Tetragonal SrPdPt from first principles

SrPdPt was built from SrPt2 (Fd-3m) by making a 2 + 2 superlattice of Pt and Pd (001) planes.

The geometry is from r2SCAN (VASP, 450 eV cutoff) under symmetry constraints. Single-point runs followed with all-electron WC (FLEUR). Values from PBE (VASP) and the machine-learned potential PET-OMat-S follow a separate relaxation.

Computing times, on virtual CPUs of a shared server
Method | k-points | One run
r2SCAN (VASP) | 6×6×4 | not given
PBE (VASP) | 6×6×4 | not given
WC (FLEUR) | 6×6×4 | 9.4 min on 6 CPUs
LAK (VASP) | 6×6×4 | not given
PET-OMat-S | n/a | under 1 s on 1 CPU
One run is the wall time to compute the 12-atom cell from scratch, at fixed geometry with those k-points, plus any analysis of its bands, orbitals and charges, which differs between methods.

The density of states is a broadened average over interpolated bands, and can be 20% or more from the value at the Fermi level itself.

Property | r2SCAN | PBE | PET-OMat-S | WC
Formation energy (eV/atom) | −0.807 | −0.738 | −0.752 | n/a
Volume per atom (Å³) | 20.12 | 20.57 | 20.57 | n/a
Bulk modulus (GPa) | n/a | n/a | 95 | n/a
Density of states within 0.4 eV of E_F (states/eV per atom) | 0.48 | 0.54 | n/a | 0.54

It has no band gap in r2SCAN, and the states at the Fermi level are mainly Pt d and Pd d.

At 0 K, PET-OMat-S finds no imaginary vibration in a supercell of 48 atoms.

The crystal is tetragonal, P-4m2 (No. 115), with a = 5.547 Å, c = 7.846 Å. Its sites are Sr 2g (1/2, 0, 0.248), 1a (0, 0, 0), 1c (1/2, 1/2, 1/2); Pd 4j (0, 0.250, 0.374); Pt 4k (0.249, 1/2, 0.124).